Relaxed structures: Ge5SiP6

A uniaxial stress strained Ge5SiP6 along [100]. Positive strain is tensile. Indices refer to the conventional cell of the ordered crystal (Cm). The atoms and the rest of the lattice relaxed, so that the only stress is the imposed one.

Ge5SiP6 (Cm), -1.2% uniaxial strain along [100], relaxed in PBE+D3(BJ) (GPAW):
{"group": "Cm", "cell": {"a": 14.293, "b": 3.669, "c": 8.966, "beta": 97.37}, "sites": [["Ge", "2a", 0.0738, 0, 0.5941], ["Ge", "2a", 0.1264, 0.5, 0.9308], ["Ge", "2a", 0.2444, 0, 0.2209], ["Ge", "2a", 0.3739, 0, 0.0666], ["Ge", "2a", 0.4303, 0.5, 0.4067], ["P", "2a", 0.03, 0, 0.842], ["P", "2a", 0.1398, 0.5, 0.1964], ["P", "2a", 0.1713, 0.5, 0.546], ["P", "2a", 0.3341, 0, 0.4605], ["P", "2a", 0.3519, 0, 0.8011], ["P", "2a", 0.4705, 0.5, 0.155], ["Si", "2a", 0.2536, 0.5, 0.7798]]}

Ge5SiP6 (Cm), +1.2% uniaxial strain along [100], relaxed in PBE+D3(BJ) (GPAW):
{"group": "Cm", "cell": {"a": 14.64, "b": 3.647, "c": 8.996, "beta": 98.41}, "sites": [["Ge", "2a", 0.0733, 0, 0.5939], ["Ge", "2a", 0.1275, 0.5, 0.9302], ["Ge", "2a", 0.2469, 0, 0.2205], ["Ge", "2a", 0.3727, 0, 0.0674], ["Ge", "2a", 0.4308, 0.5, 0.4067], ["P", "2a", 0.0318, 0, 0.8406], ["P", "2a", 0.1437, 0.5, 0.1957], ["P", "2a", 0.1687, 0.5, 0.546], ["P", "2a", 0.3367, 0, 0.4605], ["P", "2a", 0.3481, 0, 0.8021], ["P", "2a", 0.4687, 0.5, 0.1561], ["Si", "2a", 0.2511, 0.5, 0.7803]]}

Ge5SiP6 (Cm), +2.4% uniaxial strain along [100], relaxed in PBE+D3(BJ) (GPAW):
{"group": "Cm", "cell": {"a": 14.814, "b": 3.638, "c": 9.014, "beta": 98.98}, "sites": [["Ge", "2a", 0.0731, 0, 0.5938], ["Ge", "2a", 0.128, 0.5, 0.9297], ["Ge", "2a", 0.2482, 0, 0.2201], ["Ge", "2a", 0.3722, 0, 0.0679], ["Ge", "2a", 0.431, 0.5, 0.4067], ["P", "2a", 0.0327, 0, 0.8398], ["P", "2a", 0.1456, 0.5, 0.1951], ["P", "2a", 0.1674, 0.5, 0.5461], ["P", "2a", 0.3381, 0, 0.4604], ["P", "2a", 0.3462, 0, 0.8029], ["P", "2a", 0.4678, 0.5, 0.1568], ["Si", "2a", 0.2498, 0.5, 0.7807]]}

Ge5SiP6 (Cm), +2.4% uniaxial strain along [100], other dimensions held, relaxed in PBE+D3(BJ) (GPAW):
{"group": "Cm", "cell": {"a": 14.814, "b": 3.657, "c": 8.983, "beta": 98.05}, "sites": [["Ge", "2a", 0.0732, 0, 0.5934], ["Ge", "2a", 0.128, 0.5, 0.9306], ["Ge", "2a", 0.248, 0, 0.2214], ["Ge", "2a", 0.3723, 0, 0.067], ["Ge", "2a", 0.4308, 0.5, 0.4073], ["P", "2a", 0.0333, 0, 0.8421], ["P", "2a", 0.1458, 0.5, 0.1969], ["P", "2a", 0.1679, 0.5, 0.5454], ["P", "2a", 0.3373, 0, 0.461], ["P", "2a", 0.3461, 0, 0.801], ["P", "2a", 0.4672, 0.5, 0.1548], ["Si", "2a", 0.2501, 0.5, 0.7793]]}
